Relaxed structures: GaAlP2

One point defect at a time was put into GaAlP2: Al vacancy (site 1 of 3); Al vacancy (site 3 of 3); Al-on-P antisite (site 4 of 6). The perfect cell has 36 atoms. Its lattice was held, and the atoms relaxed.

A neutral Al vacancy (site 1 of 3) in GaAlP2 (P3m1), 36-atom cell, spin-polarized, relaxed in PBEsol (VASP):
{"group": "P31m", "cell": {"a": 6.662, "c": 19.002}, "sites": [["Al", "1a", 0, 0, 0.8337], ["Al", "2b", "1/3", "2/3", 0.1638], ["Al", "2b", "1/3", "2/3", 0.8365], ["Al", "3c", 0, 0.3345, 0.6665], ["Ga", "1a", 0, 0, 0.4997], ["Ga", "2b", "1/3", "2/3", 0.4976], ["Ga", "3c", 0, 0.3252, 0.3295], ["Ga", "3c", 0, 0.3292, 0.0061], ["P", "1a", 0, 0, 0.2804], ["P", "1a", 0, 0, 0.6246], ["P", "1a", 0, 0, 0.9586], ["P", "2b", "1/3", "2/3", 0.2902], ["P", "2b", "1/3", "2/3", 0.623], ["P", "2b", "1/3", "2/3", 0.9627], ["P", "3c", 0, 0.3028, 0.1295], ["P", "3c", 0, 0.3312, 0.4557], ["P", "3c", 0, 0.3351, 0.7922]]}

A neutral Al vacancy (site 3 of 3) in GaAlP2 (P3m1), 36-atom cell, spin-polarized, relaxed in PBEsol (VASP):
{"group": "P31m", "cell": {"a": 6.662, "c": 19.002}, "sites": [["Al", "1a", 0, 0, 0.1657], ["Al", "2b", "1/3", "2/3", 0.1645], ["Al", "2b", "1/3", "2/3", 0.8302], ["Al", "3c", 0, 0.3295, 0.6713], ["Ga", "1a", 0, 0, 0.5005], ["Ga", "2b", "1/3", "2/3", 0.5028], ["Ga", "3c", 0, 0.3321, 0.9967], ["Ga", "3c", 0, 0.3342, 0.3339], ["P", "1a", 0, 0, 0.2916], ["P", "1a", 0, 0, 0.624], ["P", "1a", 0, 0, 0.954], ["P", "2b", "1/3", "2/3", 0.2906], ["P", "2b", "1/3", "2/3", 0.6277], ["P", "2b", "1/3", "2/3", 0.9561], ["P", "3c", 0, 0.3045, 0.7955], ["P", "3c", 0, 0.332, 0.1227], ["P", "3c", 0, 0.3347, 0.4588]]}

A neutral Al-on-P antisite (site 4 of 6) in GaAlP2 (P3m1), 36-atom cell, spin-polarized, relaxed in PBEsol (VASP):
{"group": "P31m", "cell": {"a": 6.662, "c": 19.002}, "sites": [["Al", "1a", 0, 0, 0.1678], ["Al", "1a", 0, 0, 0.6189], ["Al", "1a", 0, 0, 0.8333], ["Al", "2b", "1/3", "2/3", 0.165], ["Al", "2b", "1/3", "2/3", 0.8384], ["Al", "3c", 0, 0.3515, 0.6723], ["Ga", "1a", 0, 0, 0.493], ["Ga", "2b", "1/3", "2/3", 0.4965], ["Ga", "3c", 0, 0.3309, 0.0018], ["Ga", "3c", 0, 0.3371, 0.3309], ["P", "1a", 0, 0, 0.292], ["P", "1a", 0, 0, 0.9582], ["P", "2b", "1/3", "2/3", 0.2889], ["P", "2b", "1/3", "2/3", 0.6223], ["P", "2b", "1/3", "2/3", 0.962], ["P", "3c", 0, 0.3315, 0.1251], ["P", "3c", 0, 0.3359, 0.4543], ["P", "3c", 0, 0.3382, 0.7957]]}
